Orthorhombic SrO3 from first principles

This crystal was derived from SrS3 (Aea2) by replacing S by O.

VASP relaxed the cell in r2SCAN, with PBE PAW potentials (O, Sr_sv), a 520 eV cutoff, Gaussian smearing of 0.02 eV. That geometry also served for the hybrid HSE06 (VASP). A copy was also relaxed with PBEsol (VASP) and the machine-learned potential SevenNet-0.

Computing times, on virtual CPUs of a shared Intel Xeon server
Method | k-points | One run
r2SCAN (VASP) | 4×5×5 | 2.3 min on 1 CPU
PBEsol (VASP) | 4×5×5 | 37 s on 1 CPU
LAK (VASP) | 4×5×5 | 2.7 min on 1 CPU
MS1 (VASP) | 4×5×5 | 2.6 min on 1 CPU
DSH (VASP) | 2×3×3 | 2.3 min on 2 CPUs
HSE06 (VASP) | 3×4×4 | 1.9 min on 12 CPUs
SevenNet-0 | n/a | under 1 s on 1 CPU
One run is the wall time to compute the 8-atom cell from scratch, at fixed geometry with those k-points, plus any analysis of its bands, orbitals and charges, which differs between methods. One run of DSH (VASP) leaves out the run for its permittivity. Semilocal runs correct the energies, forces and stresses of HSE06 (VASP) for a coarse k-mesh, and a single run's time leaves them out.

The HSE06 k-mesh is coarse, which can put its gap about 0.05 eV off.

Band gap (eV): r2SCAN gives 2.78, HSE06 gives 4.43, PBEsol gives 2.17
Formation energy (eV/atom): r2SCAN gives −1.556, PBEsol gives −1.507, SevenNet-0 gives −1.423
Volume per atom (Å³): r2SCAN gives 14.31, PBEsol gives 14.11, SevenNet-0 gives 14.82
Mean static permittivity: PBEsol gives 10.1
Bulk modulus (GPa): r2SCAN gives 66, PBEsol gives 64, SevenNet-0 gives 61
Harmonic-mean electron mass (m_e): r2SCAN gives 1.260, HSE06 gives 1.136, PBEsol gives 1.254
Harmonic-mean hole mass (m_e): r2SCAN gives 2.11, HSE06 gives 2.09, PBEsol gives 2.02
Long-wavelength refractive index: PBEsol gives 1.77

In r2SCAN the gap is direct; the valence edge is mainly O p. The hybrid DSH in the program VASP disagrees on the band gap, giving 7.01 eV.

At 0 K, PBEsol finds no imaginary vibration at the zone centre.

The crystal is orthorhombic (Aea2). Its primitive cell in extended XYZ format, in Å:
8
Lattice="-5.8829 0 0 0 -3.2702 2.9754 0 3.2702 2.9754" pbc="T T T"
O 0 0 2.871
O -2.941 0 5.846
O -0.711 -0.941 3.735
O -5.172 0.941 3.735
O -2.23 2.33 3.735
O -3.653 -2.33 3.735
Sr 0 0 0.062
Sr -2.941 0 3.038